Relaxed structures: MnFe6Pt

Superlattices of MnFe6Pt and MnCo6Pt were built with (100) interfaces. Each has n planes of Fe and then n of Co, and n was varied. Indices refer to the conventional cell of the ordered crystal (Pmm2). Each stands free: its atoms and lattice relaxed, so the two kinds of layer share one in-plane lattice. The two pure crystals are given unstrained, in the same structure.

MnFe6Pt (Pmm2), spin-polarized, relaxed in PBEsol (VASP):
{"group": "Pmm2", "cell": {"a": 2.84, "b": 4.088, "c": 8.071}, "sites": [["Fe", "1a", 0, 0, 0.5003], ["Fe", "1a", 0, 0, 0.9994], ["Fe", "1b", 0, 0.5, 0.2344], ["Fe", "1c", 0.5, 0, 0.2469], ["Fe", "1c", 0.5, 0, 0.7529], ["Fe", "1d", 0.5, 0.5, 0.001], ["Mn", "1b", 0, 0.5, 0.7652], ["Pt", "1d", 0.5, 0.5, 0.4999]]}
